Relaxed structures: Al2Cu

The amount of Ge in Al2Cu was varied, by putting it in place of one Al atom in cells of 24, 12 and 6 atoms. In each cell the atoms and the lattice relaxed.

Al2Cu (Fm-3m), relaxed in LDA (CP2K):
{"group": "Fm-3m", "cell": {"a": 5.675}, "sites": [["Al", "8c", 0.25, 0.25, 0.25], ["Cu", "4b", 0, 0, 0.5]]}

Ge substituting for Al in Al2Cu (Fm-3m), 6.25% Ge, relaxed in r2SCAN (VASP):
{"group": "F-43m", "cell": {"a": 11.458}, "sites": [["Al", "4b", 0, 0, 0.5], ["Al", "4c", 0.25, 0.25, 0.25], ["Al", "4d", 0.25, 0.25, 0.75], ["Al", "24f", 0, 0, 0.2516], ["Al", "24g", 0.0006, 0.25, 0.25], ["Cu", "16e", 0.1247, 0.1247, 0.8753], ["Cu", "16e", 0.1253, 0.1253, 0.3747], ["Ge", "4a", 0, 0, 0]]}

Ge substituting for Al in Al2Cu (Fm-3m), 6.25% Ge, relaxed in PBEsol (VASP):
{"group": "F-43m", "cell": {"a": 11.463}, "sites": [["Al", "4b", 0, 0, 0.5], ["Al", "4c", 0.25, 0.25, 0.25], ["Al", "4d", 0.25, 0.25, 0.75], ["Al", "24f", 0, 0, 0.2515], ["Al", "24g", 0.0005, 0.25, 0.75], ["Cu", "16e", 0.1248, 0.1248, 0.1248], ["Cu", "16e", 0.1253, 0.1253, 0.6253], ["Ge", "4a", 0, 0, 0]]}

Ge substituting for Al in Al2Cu (Fm-3m), 6.25% Ge, relaxed in LDA (CP2K):
{"group": "F-43m", "cell": {"a": 11.348}, "sites": [["Al", "4b", 0, 0, 0.5], ["Al", "4c", 0.25, 0.25, 0.25], ["Al", "4d", 0.25, 0.25, 0.75], ["Al", "24f", 0, 0, 0.2516], ["Al", "24g", 0.0005, 0.25, 0.25], ["Cu", "16e", 0.1248, 0.1248, 0.8752], ["Cu", "16e", 0.1253, 0.1253, 0.3747], ["Ge", "4a", 0, 0, 0]]}

Ge substituting for Al in Al2Cu (Fm-3m), 12.5% Ge, relaxed in r2SCAN (VASP):
{"group": "P-43m", "cell": {"a": 5.733}, "sites": [["Al", "1a", 0, 0, 0], ["Al", "3c", 0, 0.5, 0.5], ["Al", "3d", 0, 0, 0.5], ["Cu", "4e", 0.2494, 0.2494, 0.2494], ["Ge", "1b", 0.5, 0.5, 0.5]]}

Ge substituting for Al in Al2Cu (Fm-3m), 12.5% Ge, relaxed in PBEsol (VASP):
{"group": "P-43m", "cell": {"a": 5.735}, "sites": [["Al", "1a", 0, 0, 0], ["Al", "3c", 0, 0.5, 0.5], ["Al", "3d", 0, 0, 0.5], ["Cu", "4e", 0.2494, 0.2494, 0.2494], ["Ge", "1b", 0.5, 0.5, 0.5]]}

Ge substituting for Al in Al2Cu (Fm-3m), 12.5% Ge, relaxed in LDA (CP2K):
{"group": "P-43m", "cell": {"a": 5.68}, "sites": [["Al", "1a", 0, 0, 0], ["Al", "3c", 0, 0.5, 0.5], ["Al", "3d", 0, 0, 0.5], ["Cu", "4e", 0.2493, 0.2493, 0.2493], ["Ge", "1b", 0.5, 0.5, 0.5]]}

Ge substituting for Al in Al2Cu (Fm-3m), 25% Ge, relaxed in r2SCAN (VASP):
6
Lattice="-2.0219 2.0219 2.8594 -2.0219 2.0219 -2.8594 -4.0806 -4.0806 0" pbc="T T T"
Al -4.071 -2.05 -1.43
Ge -2.031 -0.009 -1.43
Cu -6.095 -2.051 0
Cu -2.048 -2.048 0
Al -4.071 -2.05 1.43
Al -2.031 -0.009 1.43

Ge substituting for Al in Al2Cu (Fm-3m), 25% Ge, relaxed in PBEsol (VASP):
6
Lattice="-2.0238 2.0238 2.8621 -2.0238 2.0238 -2.8621 -4.0722 -4.0722 0" pbc="T T T"
Al -4.066 -2.042 -1.431
Ge -2.03 -0.006 -1.431
Cu -6.09 -2.043 0
Cu -2.042 -2.042 0
Al -4.066 -2.042 1.431
Al -2.03 -0.006 1.431

Ge substituting for Al in Al2Cu (Fm-3m), 25% Ge, relaxed in LDA (CP2K):
6
Lattice="-2.0051 2.0051 2.8357 -2.0051 2.0051 -2.8357 -4.0342 -4.0342 0" pbc="T T T"
Al -4.028 -2.023 -1.418
Ge -2.011 -0.006 -1.418
Cu -6.032 -2.022 0
Cu -2.024 -2.024 0
Al -4.028 -2.023 1.418
Al -2.011 -0.006 1.418
